Crystal record: K4Sn5Si7P12 (Pm)

K4Sn5Si7P12 was built from KSn3P3 (Pnma; itself made from KSn3As3 by substitution) by replacing 58.3% of the Sn by Si in an ordered pattern.

How was it computed?
We optimised the atoms and lattice with plane-wave PBE in VASP, keeping the symmetry. We then ran the hybrid PBE0@PBE (GPAW) on the result.

Computing times, on virtual CPUs of a shared server
Method | k-points | One run
PBE (VASP) | 2×5×1 | not given
r2SCAN (VASP) | 2×5×1 | not given
PBE0@PBE (GPAW) | 1×3×1 | 2.1 min on 6 CPUs
One run is the wall time to compute the 28-atom cell from scratch, at fixed geometry with those k-points, plus any analysis of its bands, orbitals and charges, which differs between methods.

The formation energy's elemental references include orthorhombic P.

What does the calculation predict?
Band gap (eV): PBE gives 1.19, PBE0@PBE gives 2.46
Formation energy (eV/atom): PBE gives −0.230
Volume per atom (Å³): PBE gives 25.85

In PBE the gap is nearly direct; the valence edge is mainly P p and Si p. The machine-learned potential PET-OMAD-S disagrees on the volume per atom, giving 23.74 Å³.

What is known of its stability?
At 0 K, the machine-learned potential PET-OMAD-S finds no imaginary vibration in a supercell of 56 atoms. Its PBE energy of mixing from KSn3P3 and KSi3P3 in the Pnma structure is +18 meV/atom.

Where are the atoms?
The crystal is monoclinic (Pm). Its primitive cell in fractional coordinates:
a, b, c = 9.926, 3.73, 19.554 Å; α, β, γ = 90°, 89.98°, 90°
P 0.0066 0.25 0.3606
P 0.5062 0.25 0.1382
P 0.9971 0.75 0.6419
P 0.4959 0.75 0.8659
P 0.1892 0.25 0.9182
P 0.7053 0.25 0.5772
P 0.8133 0.75 0.0837
P 0.3112 0.75 0.4155
P 0.2983 0.25 0.7326
P 0.7992 0.25 0.7707
P 0.7048 0.75 0.2691
P 0.2062 0.75 0.2294
K 0.2245 0.25 0.5532
K 0.7632 0.25 0.9409
K 0.7428 0.75 0.4377
K 0.2405 0.75 0.0595
Si 0.3627 0.25 0.8432
Si 0.8613 0.25 0.6599
Si 0.6402 0.75 0.1588
Si 0.1402 0.75 0.3393
Si 0.4475 0.25 0.3864
Si 0.949 0.25 0.1136
Si 0.0537 0.75 0.888
Sn 0.3761 0.25 0.2537
Sn 0.875 0.25 0.2455
Sn 0.6274 0.75 0.751
Sn 0.1282 0.75 0.7564
Sn 0.5342 0.75 0.6099